Monoclinic Ti3TaO8 from first principles

Ti3TaO8 was modelled from Ti3VO8 (Cm; itself made from TiO2 by substitution) by replacing V by Ta.

PBE: plane-wave DFT (VASP), gave the structure
MACE-MPA-0: machine-learned potential, relaxed for itself

Computing times, on virtual CPUs of a shared server
Method | k-points | One run
PBE (VASP) | 9×9×5 | 3.2 min on 12 CPUs
MACE-MPA-0 | n/a | under 1 s on 1 CPU
One run is the wall time to compute the 12-atom cell from scratch, at fixed geometry with those k-points, plus any analysis of its bands, orbitals and charges, which differs between methods.

PBE often misses the gap of magnetic compounds like this one. The spins were started parallel, and another order may lie lower.

Property | Method and value
Formation energy (eV/atom) | PBE gives −2.972
Spin moment per atom (μB) | PBE gives 0.08
Volume per atom (Å³) | PBE gives 12.76, MACE-MPA-0 gives 12.79
Bulk modulus (GPa) | MACE-MPA-0 gives 149

It has no band gap in PBE, and the states at the Fermi level are mainly Ti d.

At 0 K, MACE-MPA-0 finds no imaginary vibration at the zone centre.

{"space_group": "Cm (No. 8)", "abc_angstrom": [12.477, 3.83, 6.706], "angles": [90, 107.1, 90], "sites": [["O", "2a", 0.0593, 0, 0.3683], ["O", "2a", 0.6361, 0, 0.6952], ["O", "2a", 0.1374, 0, 0.9989], ["O", "2a", 0.9403, 0, 0.634], ["O", "2a", 0.7357, 0, 0.3539], ["O", "2a", 0.8648, 0, 0.9983], ["O", "2a", 0.2663, 0, 0.6629], ["O", "2a", 0.3613, 0, 0.2997], ["Ti", "2a", 0.0986, 0, 0.7038], ["Ti", "2a", 0.1949, 0, 0.273], ["Ti", "2a", 0.9023, 0, 0.2978], ["Ta", "2a", 0.8028, 0, 0.7143]]}